Computed properties of Mg2LiNi (P4/mmm)

Mg2LiNi was modelled from Mg2PdNi (P4/mmm) by replacing Pd by Li.

We optimised the atoms and lattice with plane-wave r2SCAN in our DFT code, keeping the symmetry. For comparison we relaxed it with PBEsol (our DFT code).

Computing times, on virtual CPUs of a shared AMD EPYC server
Method | k-points | One run
r2SCAN (our DFT code) | 9×9×12 | 32 s on 1 CPU
PBEsol (our DFT code) | 9×9×12 | 27 s on 1 CPU
rMS-RPBEl (VASP) | 9×9×12 | not given
TPSS (VASP) | 9×9×12 | not given
HSE06 (our DFT code) | 7×7×10 | 54 s on 2 CPUs
HISS (our DFT code) | 7×7×10 | 52 s on 2 CPUs
RPA@r2SCAN (VASP) | n/a | not given
PBEsol+DMFT (w2dynamics) | 18×12×12 | not given
One run is the wall time to compute the 4-atom cell from scratch, at fixed geometry with those k-points, plus any analysis of its bands, orbitals and charges, which differs between methods. The RPA's time for a cell covers about twenty starts of its program, on the primitive cell and several k-meshes, which count as one run. DMFT's k-points and times are for primitive cells, which can have fewer atoms, and one run covers its bands and all the iterations of its loop.

The properties listed below are for a state with no moment on Ni. The plasma energy is the unscreened one, from the bands' slopes on the Fermi surface, which was sampled on a fine grid of its own, and not on the k-mesh. It is not the plasmon's energy, which is shifted by transitions between bands. Among metals that have been measured, Drude fits to optical data mostly come within 10% of such values for simple and noble metals. They are up to about 40% lower for transition metals and their compounds, and lower still for strongly correlated ones. The mean over directions is a root mean square. The product ρλ of resistivity and mean free path follows from the Fermi surface alone, which was sampled on a fine grid of its own, and not on the k-mesh. It assumes one mean free path λ for all electrons, and gives neither ρ nor λ by itself. The smaller it is, the less resistivity a thin film's or wire's surfaces add. As a guide to real films it is rough: among metals that have been measured, fits to resistivity against thickness match it for some, and are larger for most, at times tenfold. The mean over directions is a harmonic one.

The crystal is tetragonal (P4/mmm). Its primitive cell in JSON:
{"lattice_angstrom": [[4.4919, 0.0, 0.0], [0.0, 4.4919, 0.0], [0.0, 0.0, 3.1211]], "species": ["Mg", "Mg", "Ni", "Li"], "fractional": [[0.0, 0.5, 0.5], [0.5, 0.0, 0.5], [0.0, 0.0, 0.0], [0.5, 0.5, 0.0]]}

Method | Formation energy (eV/atom) | Volume per atom (Å³) | Drude plasma energy (mean over directions), in eV | Resistivity times mean free path, ρλ (mean over directions), in 10⁻¹⁶ Ω m²
r2SCAN | −0.015 | 15.74 | 5.79 | 9.65
PBEsol | −0.036 | 15.58 | 5.67 | 9.66

It has no band gap in r2SCAN. It has none in HSE06 or HISS either. Dynamical mean-field theory (PBEsol+DMFT in w2dynamics; U = 8.5 eV and J = 0.93 eV on Ni d) describes the paramagnet at 600 K. Such results depend on U and J. The paramagnet is a Fermi liquid. It has a mass enhancement of 1.2 and no large unscreened d moment.

At 0 K, PBEsol finds no imaginary vibration in a supercell of 144 atoms, though the machine-learned potential PET-OMat-S finds a vibration that is very soft or unstable. The RPA's numerical error is about 5 meV per atom in a crystal with a clear gap and 15 in one without, or at times three times that, so it doesn't resolve smaller differences. Its formation energies count from magnetic elements whose own energies can be 0.1 to 0.2 eV per atom off. In RPA@r2SCAN (VASP), at the r2SCAN geometry, this crystal's formation energy from the elements is −0.043 eV/atom.